Cubic SrHg3F8 from first principles

This crystal was derived from SrF2 (Fm-3m) by replacing 75% of the Sr by Hg in an ordered pattern.

Method
The geometry is from r2SCAN (VASP, 520 eV cutoff) under symmetry constraints. Single-point runs followed with the hybrid HSE06 (VASP). Values from PBEsol (VASP) follow a separate relaxation.

Computing times, on virtual CPUs of a shared Intel Xeon server
Method | k-points | One run
r2SCAN (VASP) | 4×4×4 | not given
PBEsol (VASP) | 4×4×4 | not given
TASK (GPAW, second run) | 4×4×4 | 5 min on 4 CPUs
HSE06 (VASP) | 2×2×2 | not given
HSE06+BSE (VASP) | 4×4×4 | not given
One run is the wall time to compute the 12-atom cell from scratch, at fixed geometry with those k-points, plus any analysis of its bands, orbitals and charges, which differs between methods. The time of a method with +BSE in its name includes its semilocal bands and screening, but not the run whose gap it borrows.

A machine-learned potential finds that this structure, once disturbed, distorts and gains at least 9 meV per atom. Spin-orbit coupling is left out of the properties listed below, though the crystal holds Hg.

Structure
The crystal is cubic (Pm-3m). Its primitive cell in fractional coordinates:
a, b, c = 5.622, 5.622, 5.622 Å; α, β, γ = 90°, 90°, 90°
F 0.2461 0.7461 0.7539
F 0.2461 0.2539 0.2461
F 0.7539 0.7461 0.2461
F 0.7539 0.2539 0.7539
F 0.7539 0.2539 0.2461
F 0.7539 0.7461 0.7539
F 0.2461 0.2539 0.7539
F 0.2461 0.7461 0.2461
Hg 0 0 0
Hg 0 0.5 0.5
Hg 0.5 0.5 0
Sr 0.5 0 0.5

Properties
Property | r2SCAN | HSE06 | PBEsol
Band gap (eV) | 2.23 | 3.61 | 1.63
Formation energy (eV/atom) | −2.265 | n/a | −2.046
Volume per atom (Å³) | 14.80 | n/a | 14.67
Mean static permittivity | n/a | n/a | 10.1
Bulk modulus (GPa) | n/a | n/a | 94
Harmonic-mean electron mass (m_e) | 0.415 | n/a | 0.384

In r2SCAN the gap is nearly direct in this ordered cell; the valence edge is mainly F p and Hg d; the conduction edge is mainly Hg s. Local-orbital LDA in the program SIESTA disagrees on the bulk modulus, giving 119 GPa. Excitons were added by the Bethe-Salpeter equation (HSE06+BSE, in VASP), on r2SCAN bands moved rigidly to the gap of HSE06. A supercell's folded zone can make an indirect gap and its exciton count as direct. In tests, such excitons' binding energies lay 10 to 90% above those of published calculations. The ions are held still. In a polar crystal their screening weakens the real binding, at times severalfold if it is well under 1 eV. The equation's k-mesh and limited bands can put its refractive index 5% off, or 10% near the absorption edge. HSE06's gap is often 1 to 3 eV too narrow in a wide-gap crystal, and about 1 eV in a thin film, which puts the excitons too low by as much, and an index up to 15% too high. In HSE06+BSE, the lowest direct exciton's binding energy is 0.87 eV and the mean refractive index at 589 nm is 1.82. The binding energy counts from the smallest direct gap, and that exciton is dark or weak.

Stability
At 0 K, PBEsol finds no imaginary vibration at the zone centre.